Relaxed structures: Ca2PdIn

In Ca2PdIn, a fraction x of the Pd atoms was replaced by Ni. Every composition used one cell of 12 atoms with 3 of these sites, and the atoms and the lattice relaxed.

Ca2PdIn (Cmmm), relaxed in r2SCAN (our DFT code):
{"group": "Cmmm", "cell": {"a": 5.077, "b": 5.084, "c": 7.68}, "sites": [["Ca", "4k", 0, 0, 0.2228], ["In", "2c", 0, 0.5, 0.5], ["Pd", "2b", 0, 0.5, 0]]}

Ca2PdIn (Cmmm), relaxed in PBEsol (our DFT code):
{"group": "Cmmm", "cell": {"a": 5.031, "b": 5.036, "c": 7.576}, "sites": [["Ca", "4k", 0, 0, 0.2227], ["In", "2c", 0, 0.5, 0.5], ["Pd", "2b", 0, 0.5, 0]]}

Ca2PdIn (Cmmm), relaxed in SG4 (VASP):
{"group": "Cmmm", "cell": {"a": 5.049, "b": 5.053, "c": 7.599}, "sites": [["Ca", "4k", 0, 0, 0.2231], ["In", "2c", 0, 0.5, 0.5], ["Pd", "2b", 0, 0.5, 0]]}

Ca2PdIn (Cmmm), relaxed in HSE06 (our DFT code):
{"group": "Cmmm", "cell": {"a": 5.152, "b": 5.154, "c": 7.656}, "sites": [["Ca", "4k", 0, 0, 0.2248], ["In", "2c", 0, 0.5, 0.5], ["Pd", "2b", 0, 0.5, 0]]}

Ca2PdIn (Cmmm), relaxed in HISS (our DFT code):
{"group": "Cmmm", "cell": {"a": 5.159, "b": 5.162, "c": 7.667}, "sites": [["Ca", "4k", 0, 0, 0.2256], ["In", "2c", 0, 0.5, 0.5], ["Pd", "2b", 0, 0.5, 0]]}

Ca6NiPd2In3 (Cmmm), relaxed in PBEsol (our DFT code):
{"group": "Cmmm", "cell": {"a": 4.967, "b": 14.863, "c": 7.708}, "sites": [["Ca", "4k", 0, 0, 0.2174], ["Ca", "8n", 0, 0.335, 0.219], ["In", "2c", 0, 0.5, 0.5], ["In", "4j", 0, 0.1672, 0.5], ["Ni", "2b", 0, 0.5, 0], ["Pd", "4i", 0, 0.1672, 0]]}

Ca6NiPd2In3 (Cmmm), relaxed in SG4 (VASP):
{"group": "Cmmm", "cell": {"a": 4.986, "b": 14.92, "c": 7.726}, "sites": [["Ca", "4k", 0, 0, 0.2181], ["Ca", "8n", 0, 0.3349, 0.2196], ["In", "2c", 0, 0.5, 0.5], ["In", "4j", 0, 0.1672, 0.5], ["Ni", "2b", 0, 0.5, 0], ["Pd", "4i", 0, 0.1673, 0]]}

Ca6NiPd2In3 (Cmmm), relaxed in HSE06 (our DFT code):
{"group": "Cmmm", "cell": {"a": 5.086, "b": 15.216, "c": 7.777}, "sites": [["Ca", "4k", 0, 0, 0.2197], ["Ca", "8n", 0, 0.3348, 0.2209], ["In", "2c", 0, 0.5, 0.5], ["In", "4j", 0, 0.1671, 0.5], ["Ni", "2b", 0, 0.5, 0], ["Pd", "4i", 0, 0.1664, 0]]}

Ca6NiPd2In3 (Cmmm), relaxed in HISS (our DFT code):
{"group": "Cmmm", "cell": {"a": 5.117, "b": 15.34, "c": 7.693}, "sites": [["Ca", "4k", 0, 0, 0.222], ["Ca", "8n", 0, 0.3349, 0.2233], ["In", "2c", 0, 0.5, 0.5], ["In", "4j", 0, 0.1672, 0.5], ["Ni", "2b", 0, 0.5, 0], ["Pd", "4i", 0, 0.1666, 0]]}

Ca6Ni2PdIn3 (Cmmm), relaxed in PBEsol (our DFT code):
{"group": "Cmmm", "cell": {"a": 4.923, "b": 14.74, "c": 7.729}, "sites": [["Ca", "4k", 0, 0, 0.2172], ["Ca", "8n", 0, 0.3316, 0.2154], ["In", "2c", 0, 0.5, 0.5], ["In", "4j", 0, 0.1662, 0.5], ["Ni", "4i", 0, 0.1666, 0], ["Pd", "2b", 0, 0.5, 0]]}

Ca6Ni2PdIn3 (Cmmm), relaxed in HSE06 (our DFT code):
{"group": "Cmmm", "cell": {"a": 5.035, "b": 15.056, "c": 7.825}, "sites": [["Ca", "4k", 0, 0, 0.2185], ["Ca", "8n", 0, 0.3318, 0.217], ["In", "2c", 0, 0.5, 0.5], ["In", "4j", 0, 0.1663, 0.5], ["Ni", "4i", 0, 0.1675, 0], ["Pd", "2b", 0, 0.5, 0]]}

Ca2NiIn (P4/mmm), relaxed in r2SCAN (our DFT code):
{"group": "P4/mmm", "cell": {"a": 3.483, "c": 7.839}, "sites": [["Ca", "2g", 0, 0, 0.2138], ["In", "1d", 0.5, 0.5, 0.5], ["Ni", "1c", 0.5, 0.5, 0]]}

Ca2NiIn (started in P4/mmm), relaxed in PBEsol (our DFT code):
{"group": "Cmmm", "cell": {"a": 4.867, "b": 4.868, "c": 7.764}, "sites": [["Ca", "4k", 0, 0, 0.213], ["In", "2c", 0, 0.5, 0.5], ["Ni", "2b", 0, 0.5, 0]]}

Ca2NiIn (started in P4/mmm), relaxed in SG4 (VASP):
{"group": "Cmmm", "cell": {"a": 4.891, "b": 4.895, "c": 7.77}, "sites": [["Ca", "4k", 0, 0, 0.2141], ["In", "2c", 0, 0.5, 0.5], ["Ni", "2b", 0, 0.5, 0]]}

Ca2NiIn (started in P4/mmm), relaxed in HSE06 (our DFT code):
{"group": "Cmmm", "cell": {"a": 4.979, "b": 4.992, "c": 7.825}, "sites": [["Ca", "4k", 0, 0, 0.2152], ["In", "2c", 0, 0.5, 0.5], ["Ni", "2b", 0, 0.5, 0]]}
